Relaxed structures: CuZnGaSe3

In CuZnGaSe3, one Zn atom in 6 was replaced by Cd or In. All runs used one cell of 36 atoms, in which the atoms and the lattice relaxed.

Cd substituting for Zn in CuZnGaSe3 (Cm), 1 in 6, relaxed in r2SCAN:
36
Lattice="4.189 5.9832 5.1108 -4.189 5.9832 -5.1108 -4.8362 0 10.2286" pbc="T T T"
Se -4.257 5.87 -0.346
Cu 0.023 7.978 0.05
Se -0.664 1.994 1.052
Se -0.579 5.98 1.228
Se -0.579 9.975 1.228
Ga -2.928 5.96 1.658
Ga -2.928 9.995 1.658
Se -3.564 3.967 2.991
Se -3.577 7.978 2.962
Cd 0.548 1.994 3.342
Zn 0.577 6.006 3.372
Zn 0.577 9.949 3.372
Se -6.643 5.985 4.681
Se -0.077 7.978 4.666
Se -0.068 4.102 4.765
Cu -2.454 3.985 5.147
Cu -2.455 7.978 5.116
Se -2.995 1.994 6.349
Se -2.988 5.985 6.334
Se -2.988 9.97 6.334
Ga -5.345 1.994 6.739
Ga -5.334 5.984 6.717
Ga 1.214 7.978 6.707
Ga -5.334 9.971 6.717
Se -5.991 4.002 8.054
Se 0.625 6.005 8.102
Se -5.857 7.978 8.072
Zn -1.848 1.994 8.489
Zn -1.846 5.984 8.486
Zn -1.846 9.972 8.486
Se -2.454 3.987 9.791
Se -2.437 7.978 9.801
Cu -4.848 4.027 10.196
Cu -4.848 11.928 10.196
Cu 1.735 5.987 10.258
Se -1.802 5.97 13.164

Cd substituting for Zn in CuZnGaSe3 (Cm), 1 in 6, relaxed in PBEsol:
36
Lattice="4.1696 5.9585 5.0802 -4.1696 5.9585 -5.0802 -4.8009 0 10.1566" pbc="T T T"
Se -4.252 5.848 -0.357
Cu 0.023 7.945 0.052
Se -0.638 1.986 1.037
Se -0.558 5.956 1.203
Se -0.558 9.933 1.203
Ga -2.912 5.937 1.644
Ga -2.912 9.953 1.644
Se -3.541 3.952 2.987
Se -3.553 7.945 2.96
Cd 0.554 1.986 3.323
Zn 0.579 5.981 3.347
Zn 0.579 9.908 3.347
Se -6.62 5.96 4.635
Se -0.087 7.945 4.628
Se -0.082 4.083 4.723
Cu -2.44 3.97 5.114
Cu -2.437 7.945 5.082
Se -2.956 1.986 6.29
Se -2.953 5.962 6.276
Se -2.953 9.928 6.276
Ga -5.311 1.986 6.691
Ga -5.303 5.96 6.669
Ga 1.214 7.945 6.666
Ga -5.303 9.929 6.669
Se -5.949 3.986 8.016
Se -5.816 7.945 8.037
Se 0.629 5.979 8.067
Zn -1.828 1.986 8.43
Zn -1.827 5.959 8.427
Zn -1.827 9.931 8.427
Se -2.451 3.971 9.715
Se -2.432 7.945 9.726
Cu -4.814 4.008 10.128
Cu -4.814 11.881 10.128
Cu 1.73 5.961 10.194
Se -1.78 5.945 13.096

In substituting for Zn in CuZnGaSe3 (Cm), 1 in 6, relaxed in r2SCAN:
36
Lattice="4.1856 6.0925 5.089 -4.1856 6.0925 -5.089 -4.8007 0 10.159" pbc="T T T"
Se -4.238 5.978 -0.375
Cu 0.002 8.123 0.053
Se -0.646 2.031 1.054
Se -0.569 6.089 1.192
Se -0.569 10.158 1.192
Ga -2.914 6.079 1.703
Ga -2.914 10.168 1.703
Se -3.558 8.123 2.936
Se -3.553 4.044 2.955
In 0.566 2.031 3.348
Zn 0.595 6.141 3.323
Zn 0.595 10.105 3.323
Se -6.604 6.091 4.623
Se -0.05 8.123 4.626
Se -0.053 4.176 4.714
Cu -2.459 4.059 5.123
Cu -2.441 8.123 5.092
Se -2.966 2.031 6.288
Se -2.954 6.097 6.272
Se -2.954 10.15 6.272
Ga -5.327 2.031 6.7
Ga -5.31 6.049 6.676
Ga 1.178 8.123 6.719
Se -5.943 4.054 7.999
Se 0.632 6.11 8.044
Se -5.822 8.123 7.989
Zn -1.83 2.031 8.44
Zn -1.836 6.096 8.438
Zn -1.836 10.151 8.438
Se -2.418 4.063 9.712
Se -2.416 8.123 9.722
Cu -4.807 4.095 10.146
Cu -4.807 12.151 10.146
Cu 1.726 6.096 10.212
Ga -1.124 4.105 11.765
Se -1.757 6.1 13.088

In substituting for Zn in CuZnGaSe3 (Cm), 1 in 6, relaxed in PBEsol:
36
Lattice="4.1617 6.0636 5.0578 -4.1617 6.0636 -5.0578 -4.7676 0 10.0919" pbc="T T T"
Se -4.232 5.941 -0.378
Cu -0.008 4.074 -0.008
Cu -0.008 12.096 -0.008
Cu -0.002 8.085 0.051
Se -0.628 2.021 1.028
Se -0.55 6.061 1.168
Se -0.55 10.108 1.168
Ga -2.896 6.05 1.69
Ga -2.896 10.119 1.69
Se -3.534 8.085 2.936
Se -3.529 4.026 2.955
In 0.564 2.021 3.329
Zn 0.593 6.113 3.301
Zn 0.593 10.057 3.301
Se -6.579 6.062 4.582
Se -0.065 8.085 4.59
Se -0.07 4.165 4.68
Cu -2.442 4.039 5.091
Cu -2.424 8.085 5.06
Se -2.929 2.021 6.233
Se -2.917 6.07 6.217
Se -2.917 10.1 6.217
Ga -5.276 6.019 6.63
Ga -5.292 2.021 6.655
Ga 1.174 8.085 6.679
Se -5.901 4.034 7.965
Se 0.633 6.08 8.013
Se -5.771 8.085 7.951
Zn -1.815 2.021 8.386
Zn -1.82 6.068 8.383
Zn -1.82 10.102 8.383
Se -2.418 4.044 9.64
Se -2.415 8.085 9.652
Cu 1.72 6.067 10.149
Ga -1.114 4.087 11.687
Se -1.739 6.071 13.023
